Computed properties of PbSnZn2Se4 (R3m)

PbSnZn2Se4 was modelled from PbSnZn2Te4 (R3m; itself made from PbTe by substitution) by replacing Te by Se.

How was it computed?
We optimised the atoms and lattice with plane-wave PBEsol in VASP, keeping the symmetry. We then ran the hybrid HSE06 (VASP) on the result. For comparison we relaxed it with the machine-learned potential SevenNet-l3i5.

Computing times, on virtual CPUs of a shared Intel Xeon server
Method | k-points | One run
PBEsol (VASP) | 11×11×11 | 4 min on 2 CPUs
mBEEF (VASP) | 11×11×11 | 7.4 min on 6 CPUs
HSE06 (VASP) | 10×10×10 | 3.9 h on 16 CPUs
SevenNet-l3i5 | n/a | under 1 s on 1 CPU
One run is the wall time to compute the 8-atom cell from scratch, at fixed geometry with those k-points, plus any analysis of its bands, orbitals and charges, which differs between methods. HSE06 (VASP) takes its exact exchange from every second k-point along each axis.

A machine-learned potential finds that this structure, once disturbed, distorts and gains at least 123 meV per atom. HSE06 tends to make a metal's bands too wide and its moments too large, so a GGA is often nearer to measurement. The density of states is a broadened average over interpolated bands, and can be 20% or more from the value at the Fermi level itself. A review of the runs doubts the volume per atom and formation energy from SevenNet-l3i5, as this method may have relaxed the cell to another structure than the given one.

Where are the atoms?
The crystal is trigonal (R3m). Its primitive cell in JSON:
{"lattice_angstrom": [[-3.9668, 0.0, 0.0], [1.9834, -3.4354, 0.0], [1.9834, 1.1451, 13.2265]], "species": ["Zn", "Zn", "Sn", "Se", "Se", "Se", "Se", "Pb"], "fractional": [[0.241, 0.6205, 0.8615], [0.7607, 0.8804, 0.6411], [0.7373, 0.3686, 0.1059], [0.9785, 0.9892, 0.9677], [0.502, 0.251, 0.7529], [0.0254, 0.5127, 0.5382], [0.4952, 0.7476, 0.2427], [0.26, 0.13, 0.3899]]}

What is known of its stability?
At 0 K, SevenNet-l3i5 finds it unstable, with imaginary vibration at the zone centre (down to 30i cm⁻¹).

What does the calculation predict?
Method | Formation energy (eV/atom) | Volume per atom (Å³) | Density of states at E_F (states/eV per atom)
PBEsol | −0.419 | 22.53 | 0.10
HSE06 | n/a | n/a | 0.04
SevenNet-l3i5 | −0.453 | 26.60 | n/a

It has no band gap in PBEsol. It has none in HSE06 either. r2SCAN in the program VASP has no result, as its relaxation didn't settle in 14 steps.